Relaxed structures: Be2Zn3S5

Hydrostatic pressure was applied to Be2Zn3S5. The atoms and the lattice relaxed at each pressure.

Be2Zn3S5 (R3m), at 2.5 GPa, relaxed in r2SCAN (VASP):
{"group": "R3m", "cell": {"a": 3.63, "c": 44.798}, "sites": [["Be", "3a", 0, 0, 0.4033], ["Be", "3a", 0, 0, 0.7973], ["S", "3a", 0, 0, 0.0558], ["S", "3a", 0, 0, 0.2474], ["S", "3a", 0, 0, 0.4498], ["S", "3a", 0, 0, 0.6515], ["S", "3a", 0, 0, 0.8436], ["Zn", "3a", 0, 0, 0.0045], ["Zn", "3a", 0, 0, 0.1964], ["Zn", "3a", 0, 0, 0.6004]]}

Be2Zn3S5 (R3m), at 2.5 GPa, relaxed in PBEsol (VASP):
{"group": "R3m", "cell": {"a": 3.609, "c": 44.542}, "sites": [["Be", "3a", 0, 0, 0.4032], ["Be", "3a", 0, 0, 0.7971], ["S", "3a", 0, 0, 0.0561], ["S", "3a", 0, 0, 0.2474], ["S", "3a", 0, 0, 0.4499], ["S", "3a", 0, 0, 0.6515], ["S", "3a", 0, 0, 0.8434], ["Zn", "3a", 0, 0, 0.0047], ["Zn", "3a", 0, 0, 0.1963], ["Zn", "3a", 0, 0, 0.6004]]}

Be2Zn3S5 (R3m), at 5 GPa, relaxed in r2SCAN (VASP):
{"group": "R3m", "cell": {"a": 3.598, "c": 44.48}, "sites": [["Be", "3a", 0, 0, 0.4033], ["Be", "3a", 0, 0, 0.7972], ["S", "3a", 0, 0, 0.0559], ["S", "3a", 0, 0, 0.2474], ["S", "3a", 0, 0, 0.4498], ["S", "3a", 0, 0, 0.6515], ["S", "3a", 0, 0, 0.8434], ["Zn", "3a", 0, 0, 0.0047], ["Zn", "3a", 0, 0, 0.1964], ["Zn", "3a", 0, 0, 0.6005]]}

Be2Zn3S5 (R3m), at 5 GPa, relaxed in PBEsol (VASP):
{"group": "R3m", "cell": {"a": 3.576, "c": 44.229}, "sites": [["Be", "3a", 0, 0, 0.2031], ["Be", "3a", 0, 0, 0.5968], ["S", "3a", 0, 0, 0.1568], ["S", "3a", 0, 0, 0.3484], ["S", "3a", 0, 0, 0.5502], ["S", "3a", 0, 0, 0.7527], ["S", "3a", 0, 0, 0.9438], ["Zn", "3a", 0, 0, 0.3995], ["Zn", "3a", 0, 0, 0.8037], ["Zn", "3a", 0, 0, 0.9951]]}

Be2Zn3S5 (R3m), at 10 GPa, relaxed in r2SCAN (VASP):
{"group": "R3m", "cell": {"a": 3.54, "c": 43.943}, "sites": [["Be", "3a", 0, 0, 0.2031], ["Be", "3a", 0, 0, 0.5968], ["S", "3a", 0, 0, 0.1569], ["S", "3a", 0, 0, 0.3485], ["S", "3a", 0, 0, 0.5503], ["S", "3a", 0, 0, 0.7528], ["S", "3a", 0, 0, 0.9439], ["Zn", "3a", 0, 0, 0.3993], ["Zn", "3a", 0, 0, 0.8036], ["Zn", "3a", 0, 0, 0.995]]}

Be2Zn3S5 (R3m), at 10 GPa, relaxed in PBEsol (VASP):
{"group": "R3m", "cell": {"a": 3.519, "c": 43.706}, "sites": [["Be", "3a", 0, 0, 0.4032], ["Be", "3a", 0, 0, 0.7966], ["S", "3a", 0, 0, 0.0564], ["S", "3a", 0, 0, 0.2472], ["S", "3a", 0, 0, 0.4498], ["S", "3a", 0, 0, 0.6516], ["S", "3a", 0, 0, 0.8429], ["Zn", "3a", 0, 0, 0.0053], ["Zn", "3a", 0, 0, 0.1963], ["Zn", "3a", 0, 0, 0.6007]]}
